Relaxed structures: Zr2AgCuSi4

In Zr2AgCuSi4, one Ag atom in 4 was replaced by Cd or Pt. All runs used one cell of 32 atoms, in which the atoms and the lattice relaxed.

Cd substituting for Ag in Zr2AgCuSi4 (P-4m2), 1 in 4, relaxed in PBEsol (VASP):
{"group": "I-4m2", "cell": {"a": 7.44, "c": 18.38}, "sites": [["Ag", "2b", 0, 0, 0.5], ["Ag", "4f", 0, 0.5, 0.0012], ["Cd", "2a", 0, 0, 0], ["Cu", "8g", 0.2494, 0.2494, 0.5], ["Si", "2c", 0, 0.5, 0.25], ["Si", "2d", 0, 0.5, 0.75], ["Si", "4e", 0, 0, 0.25], ["Si", "8h", 0.2499, 0.2501, 0.75], ["Si", "8i", 0, 0.251, 0.5933], ["Si", "8i", 0, 0.2543, 0.0985], ["Zr", "8i", 0, 0.2478, 0.364], ["Zr", "8i", 0, 0.2497, 0.8642]]}

Pt substituting for Ag in Zr2AgCuSi4 (P-4m2), 1 in 4, relaxed in PBEsol (VASP):
{"group": "I-4m2", "cell": {"a": 7.438, "c": 18.258}, "sites": [["Ag", "2b", 0, 0, 0.5], ["Ag", "4f", 0, 0.5, 0.5003], ["Cu", "8g", 0.2496, 0.2496, 0], ["Pt", "2a", 0, 0, 0], ["Si", "2c", 0, 0.5, 0.25], ["Si", "2d", 0, 0.5, 0.75], ["Si", "4e", 0, 0, 0.2491], ["Si", "8h", 0.2498, 0.2502, 0.75], ["Si", "8i", 0, 0.246, 0.0905], ["Si", "8i", 0, 0.2484, 0.5954], ["Zr", "8i", 0, 0.2506, 0.3642], ["Zr", "8i", 0, 0.2521, 0.8654]]}
